Relaxed structures: GeSi4

In GeSi4, one Ge atom in 10 was replaced by Al, P or Sn. All runs used one cell of 50 atoms, in which the atoms and the lattice relaxed.

Al substituting for Ge in GeSi4 (I41/amd), 1 in 10, relaxed in r2SCAN (VASP):
{"group": "I-4", "cell": {"a": 8.676, "c": 27.424}, "sites": [["Al", "2a", 0, 0, 0], ["Ge", "2d", 0, 0.5, 0.75], ["Ge", "8g", 0.0987, 0.6996, 0.4995], ["Ge", "8g", 0.0998, 0.1998, 0.2499], ["Si", "4e", 0, 0, 0.1986], ["Si", "4e", 0, 0, 0.3999], ["Si", "4f", 0, 0.5, 0.1503], ["Si", "4f", 0, 0.5, 0.5512], ["Si", "8g", 0.0988, 0.2, 0.65], ["Si", "8g", 0.0989, 0.6989, 0.1005], ["Si", "8g", 0.0998, 0.1999, 0.8505], ["Si", "8g", 0.1005, 0.7003, 0.3011], ["Si", "8g", 0.1009, 0.7, 0.6989], ["Si", "8g", 0.101, 0.202, 0.0519], ["Si", "8g", 0.1015, 0.6996, 0.8996], ["Si", "8g", 0.1019, 0.1997, 0.449]]}

Al substituting for Ge in GeSi4 (I41/amd), 1 in 10, relaxed in PBEsol (VASP):
{"group": "I-4", "cell": {"a": 8.669, "c": 27.396}, "sites": [["Al", "2a", 0, 0, 0], ["Ge", "2d", 0, 0.5, 0.75], ["Ge", "8g", 0.0985, 0.6995, 0.4995], ["Ge", "8g", 0.0998, 0.1998, 0.2499], ["Si", "4e", 0, 0, 0.1986], ["Si", "4e", 0, 0, 0.3999], ["Si", "4f", 0, 0.5, 0.1503], ["Si", "4f", 0, 0.5, 0.5512], ["Si", "8g", 0.0986, 0.2, 0.65], ["Si", "8g", 0.0989, 0.6988, 0.1005], ["Si", "8g", 0.0998, 0.1999, 0.8506], ["Si", "8g", 0.1005, 0.7004, 0.3011], ["Si", "8g", 0.101, 0.2021, 0.0519], ["Si", "8g", 0.101, 0.7, 0.6989], ["Si", "8g", 0.1016, 0.6995, 0.8996], ["Si", "8g", 0.1021, 0.1997, 0.449]]}

P substituting for Ge in GeSi4 (I41/amd), 1 in 10, relaxed in r2SCAN (VASP):
{"group": "I-4", "cell": {"a": 8.642, "c": 27.34}, "sites": [["Ge", "2d", 0, 0.5, 0.75], ["Ge", "8g", 0.1001, 0.2001, 0.2501], ["Ge", "8g", 0.1028, 0.7002, 0.5006], ["P", "2a", 0, 0, 0], ["Si", "4e", 0, 0, 0.1989], ["Si", "4e", 0, 0, 0.3996], ["Si", "4f", 0, 0.5, 0.1488], ["Si", "4f", 0, 0.5, 0.5513], ["Si", "8g", 0.0972, 0.2007, 0.4486], ["Si", "8g", 0.0978, 0.7011, 0.9001], ["Si", "8g", 0.098, 0.1959, 0.0502], ["Si", "8g", 0.0988, 0.6999, 0.6987], ["Si", "8g", 0.0994, 0.6996, 0.3015], ["Si", "8g", 0.1003, 0.2002, 0.8501], ["Si", "8g", 0.1012, 0.7017, 0.0998], ["Si", "8g", 0.1016, 0.2001, 0.6493]]}

P substituting for Ge in GeSi4 (I41/amd), 1 in 10, relaxed in PBEsol (VASP):
{"group": "I-4", "cell": {"a": 8.635, "c": 27.315}, "sites": [["Ge", "2d", 0, 0.5, 0.75], ["Ge", "8g", 0.1001, 0.2001, 0.2501], ["Ge", "8g", 0.103, 0.7003, 0.5006], ["P", "2a", 0, 0, 0], ["Si", "4e", 0, 0, 0.1989], ["Si", "4e", 0, 0, 0.3996], ["Si", "4f", 0, 0.5, 0.1487], ["Si", "4f", 0, 0.5, 0.5513], ["Si", "8g", 0.0969, 0.2007, 0.4486], ["Si", "8g", 0.0976, 0.7012, 0.9001], ["Si", "8g", 0.0979, 0.1957, 0.0502], ["Si", "8g", 0.0986, 0.7, 0.6986], ["Si", "8g", 0.0993, 0.6995, 0.3015], ["Si", "8g", 0.1004, 0.2003, 0.85], ["Si", "8g", 0.1013, 0.7018, 0.0998], ["Si", "8g", 0.1017, 0.2001, 0.6492]]}

Sn substituting for Ge in GeSi4 (I41/amd), 1 in 10, relaxed in r2SCAN (VASP):
{"group": "I-4", "cell": {"a": 8.692, "c": 27.494}, "sites": [["Ge", "2d", 0, 0.5, 0.75], ["Ge", "8g", 0.0961, 0.7007, 0.5], ["Ge", "8g", 0.0999, 0.2, 0.2499], ["Si", "4e", 0, 0, 0.1989], ["Si", "4e", 0, 0, 0.3996], ["Si", "4f", 0, 0.5, 0.151], ["Si", "4f", 0, 0.5, 0.5512], ["Si", "8g", 0.0982, 0.1996, 0.6504], ["Si", "8g", 0.0997, 0.1997, 0.8502], ["Si", "8g", 0.1006, 0.6976, 0.1013], ["Si", "8g", 0.1007, 0.7005, 0.3008], ["Si", "8g", 0.1011, 0.7001, 0.6991], ["Si", "8g", 0.1012, 0.6974, 0.8987], ["Si", "8g", 0.102, 0.1991, 0.4488], ["Si", "8g", 0.1055, 0.2113, 0.0541], ["Sn", "2a", 0, 0, 0]]}

Sn substituting for Ge in GeSi4 (I41/amd), 1 in 10, relaxed in PBEsol (VASP):
{"group": "I-4", "cell": {"a": 8.685, "c": 27.465}, "sites": [["Ge", "2d", 0, 0.5, 0.75], ["Ge", "8g", 0.0961, 0.7007, 0.5], ["Ge", "8g", 0.0999, 0.2, 0.25], ["Si", "4e", 0, 0, 0.1989], ["Si", "4e", 0, 0, 0.3996], ["Si", "4f", 0, 0.5, 0.151], ["Si", "4f", 0, 0.5, 0.5512], ["Si", "8g", 0.0981, 0.1996, 0.6504], ["Si", "8g", 0.0997, 0.1997, 0.8502], ["Si", "8g", 0.1007, 0.6975, 0.1013], ["Si", "8g", 0.1008, 0.7005, 0.3008], ["Si", "8g", 0.1011, 0.6973, 0.8987], ["Si", "8g", 0.1012, 0.7001, 0.6991], ["Si", "8g", 0.1021, 0.1991, 0.4488], ["Si", "8g", 0.1056, 0.2113, 0.0542], ["Sn", "2a", 0, 0, 0]]}
